Relaxed structures: BaZrO3

Shear strain was applied to BaZrO3 between [110] and [001]. The strain is the decrease of the right angle between them, in hundredths of a radian. Only the atoms relaxed in the strained cells.

BaZrO3 (I4/mcm), +2.25% shear strain between [110] and [001], relaxed in HSE06 (VASP):
{"group": "C2/m", "cell": {"a": 8.384, "b": 8.383, "c": 5.863, "beta": 134.33}, "sites": [["Ba", "4i", 0.2496, 0, 0.4997], ["O", "4g", 0, 0.2612, 0], ["O", "4h", 0, 0.257, 0.5], ["O", "4i", 0.2316, 0, 0.9858], ["Zr", "4e", 0.25, 0.25, 0]]}

BaZrO3 (I4/mcm), +2.25% shear strain between [110] and [001], relaxed in PBEsol (GPAW):
{"group": "C2/m", "cell": {"a": 8.351, "b": 8.35, "c": 5.844, "beta": 134.3}, "sites": [["Ba", "4i", 0.2495, 0, 0.4996], ["O", "4g", 0, 0.2649, 0], ["O", "4h", 0, 0.2572, 0.5], ["O", "4i", 0.2277, 0, 0.9854], ["Zr", "4e", 0.25, 0.25, 0]]}

BaZrO3 (I4/mcm), +2.25% shear strain between [110] and [001], relaxed in r2SCAN (VASP):
{"group": "C2/m", "cell": {"a": 8.41, "b": 8.409, "c": 5.882, "beta": 134.33}, "sites": [["Ba", "4i", 0.2496, 0, 0.4998], ["O", "4g", 0, 0.2625, 0], ["O", "4h", 0, 0.257, 0.5], ["O", "4i", 0.2304, 0, 0.9857], ["Zr", "4e", 0.25, 0.25, 0]]}

BaZrO3 (I4/mcm), +4.5% shear strain between [110] and [001], relaxed in HSE06 (VASP):
{"group": "C2/m", "cell": {"a": 8.385, "b": 8.383, "c": 5.796, "beta": 133.69}, "sites": [["Ba", "4i", 0.249, 0, 0.4991], ["O", "4g", 0, 0.261, 0], ["O", "4h", 0, 0.2603, 0.5], ["O", "4i", 0.2283, 0, 0.979], ["Zr", "4e", 0.25, 0.25, 0]]}

BaZrO3 (I4/mcm), +6.75% shear strain between [110] and [001], relaxed in HSE06 (VASP):
{"group": "C2/m", "cell": {"a": 8.388, "b": 8.383, "c": 5.73, "beta": 133.04}, "sites": [["Ba", "4i", 0.2484, 0, 0.4984], ["O", "4g", 0, 0.2618, 0], ["O", "4h", 0, 0.2613, 0.5], ["O", "4i", 0.2264, 0, 0.9769], ["Zr", "4e", 0.25, 0.25, 0]]}

BaZrO3 (I4/mcm), +6.75% shear strain between [110] and [001], relaxed in PBEsol (GPAW):
{"group": "C2/m", "cell": {"a": 8.355, "b": 8.35, "c": 5.711, "beta": 133.0}, "sites": [["Ba", "4i", 0.2481, 0, 0.4982], ["O", "4g", 0, 0.2652, 0], ["O", "4h", 0, 0.2639, 0.5], ["O", "4i", 0.2203, 0, 0.9714], ["Zr", "4e", 0.25, 0.25, 0]]}

BaZrO3 (I4/mcm), +6.75% shear strain between [110] and [001], relaxed in r2SCAN (VASP):
{"group": "C2/m", "cell": {"a": 8.414, "b": 8.409, "c": 5.748, "beta": 133.04}, "sites": [["Ba", "4i", 0.2484, 0, 0.4984], ["O", "4g", 0, 0.2626, 0], ["O", "4h", 0, 0.2622, 0.5], ["O", "4i", 0.2246, 0, 0.975], ["Zr", "4e", 0.25, 0.25, 0]]}
